Relaxed structures: YbHfWO6

In YbHfWO6, every Hf atom was replaced by Ti, Zr or Sn. Each began in the structure of YbHfWO6, and the atoms and the lattice relaxed within its symmetry.

YbTiWO6 (P4mm), held on the lattice of YbHfWO6, relaxed in PBEsol (VASP) (doubtful):
{"group": "P4mm", "cell": {"a": 3.865, "c": 8.027}, "sites": [["O", "1b", 0.5, 0.5, 0.5028], ["O", "1b", 0.5, 0.5, 0.9771], ["O", "2c", 0, 0.5, 0.2203], ["O", "2c", 0, 0.5, 0.7464], ["Ti", "1b", 0.5, 0.5, 0.2763], ["W", "1b", 0.5, 0.5, 0.7451], ["Yb", "1a", 0, 0, 0.0654]]}
